Relaxed structures: Cs3Bi2Br9

A uniaxial stress strained Cs3Bi2Br9 along [1-100]. Positive strain is tensile. The atoms and the rest of the lattice relaxed, so that the only stress is the imposed one.

Cs3Bi2Br9 (P-3m1), relaxed in PBEsol:
{"group": "P-3m1", "cell": {"a": 7.912, "c": 9.81}, "sites": [["Bi", "2d", "1/3", "2/3", 0.8095], ["Br", "3e", 0, 0.5, 0], ["Br", "6i", 0.1649, 0.3298, 0.6604], ["Cs", "1a", 0, 0, 0], ["Cs", "2d", "1/3", "2/3", 0.34]]}

Cs3Bi2Br9 (P-3m1), +1.5% uniaxial strain along [1-100], relaxed in PBEsol (doubtful):
{"group": "C2/m", "cell": {"a": 13.91, "b": 7.883, "c": 9.77, "beta": 90.02}, "sites": [["Bi", "4i", 0.1656, 0.5, 0.1901], ["Br", "2b", 0, 0.5, 0], ["Br", "4e", 0.25, 0.25, 0], ["Br", "4i", 0.1686, 0, 0.6595], ["Br", "8j", 0.0823, 0.2465, 0.3393], ["Cs", "2a", 0, 0, 0], ["Cs", "4i", 0.1661, 0.5, 0.6606]]}

Cs3Bi2Br9 (P-3m1), +3% uniaxial strain along [1-100], relaxed in PBEsol:
{"group": "C2/m", "cell": {"a": 14.115, "b": 7.853, "c": 9.727, "beta": 90.01}, "sites": [["Bi", "4i", 0.1644, 0.5, 0.1897], ["Br", "2b", 0, 0.5, 0], ["Br", "4e", 0.25, 0.25, 0], ["Br", "4i", 0.1732, 0, 0.6567], ["Br", "8j", 0.0814, 0.2457, 0.3385], ["Cs", "2a", 0, 0, 0], ["Cs", "4i", 0.1654, 0.5, 0.6612]]}

Cs3Bi2Br9 (P-3m1), +4.5% uniaxial strain along [1-100], relaxed in PBEsol (doubtful):
{"group": "C2/m", "cell": {"a": 14.321, "b": 7.834, "c": 9.681, "beta": 90.05}, "sites": [["Bi", "4i", 0.1635, 0.5, 0.1894], ["Br", "2b", 0, 0.5, 0], ["Br", "4e", 0.25, 0.25, 0], ["Br", "4i", 0.1765, 0, 0.6558], ["Br", "8j", 0.0816, 0.245, 0.3387], ["Cs", "2a", 0, 0, 0], ["Cs", "4i", 0.1656, 0.5, 0.6624]]}

Cs3Bi2Br9 (P-3m1), +4.5% uniaxial strain along [1-100], relaxed in r2SCAN:
{"group": "C2/m", "cell": {"a": 14.548, "b": 7.955, "c": 9.821, "beta": 90.06}, "sites": [["Bi", "4i", 0.1633, 0.5, 0.8113], ["Br", "2b", 0, 0.5, 0], ["Br", "4e", 0.25, 0.25, 0], ["Br", "4i", 0.1792, 0, 0.3426], ["Br", "8j", 0.082, 0.2486, 0.6638], ["Cs", "2a", 0, 0, 0], ["Cs", "4i", 0.1642, 0.5, 0.3351]]}

Cs3Bi2Br9 (P-3m1), +4.5% uniaxial strain along [1-100], other dimensions held, relaxed in PBEsol:
{"group": "C2/m", "cell": {"a": 14.321, "b": 7.912, "c": 9.81, "beta": 90.0}, "sites": [["Bi", "4i", 0.1637, 0.5, 0.1871], ["Br", "2b", 0, 0.5, 0], ["Br", "4e", 0.25, 0.25, 0], ["Br", "4i", 0.1776, 0, 0.6569], ["Br", "8j", 0.0814, 0.2482, 0.3353], ["Cs", "2a", 0, 0, 0], ["Cs", "4i", 0.1642, 0.5, 0.6598]]}
